Relaxed structures: Nb4AlSiC2

In Nb4AlSiC2 at 20 GPa, every Nb atom was replaced by V, Zr or Hf. Each began in the structure of Nb4AlSiC2, and the atoms and the lattice relaxed at 20 GPa within its symmetry.

V4AlSiC2 (Pm), at 20 GPa, relaxed in PBEsol (VASP):
{"group": "Pm", "cell": {"a": 4.356, "b": 2.773, "c": 7.0, "beta": 96.59}, "sites": [["Al", "1b", 0.687, 0.5, 0.0838], ["C", "1a", 0.2311, 0, 0.3997], ["C", "1b", 0.7702, 0.5, 0.6007], ["Si", "1a", 0.3098, 0, 0.9146], ["V", "1a", 0.7304, 0, 0.4072], ["V", "1a", 0.802, 0, 0.7921], ["V", "1b", 0.1976, 0.5, 0.2051], ["V", "1b", 0.2719, 0.5, 0.5968]]}

Hf4AlSiC2 (Pm), at 20 GPa, relaxed in PBEsol (VASP):
{"group": "Pm", "cell": {"a": 4.858, "b": 3.143, "c": 7.372, "beta": 98.64}, "sites": [["Al", "1b", 0.6618, 0.5, 0.0757], ["C", "1a", 0.2282, 0, 0.3975], ["C", "1b", 0.7738, 0.5, 0.6045], ["Hf", "1a", 0.7284, 0, 0.3951], ["Hf", "1a", 0.8236, 0, 0.8066], ["Hf", "1b", 0.1775, 0.5, 0.1926], ["Hf", "1b", 0.2745, 0.5, 0.6086], ["Si", "1a", 0.3322, 0, 0.9194]]}
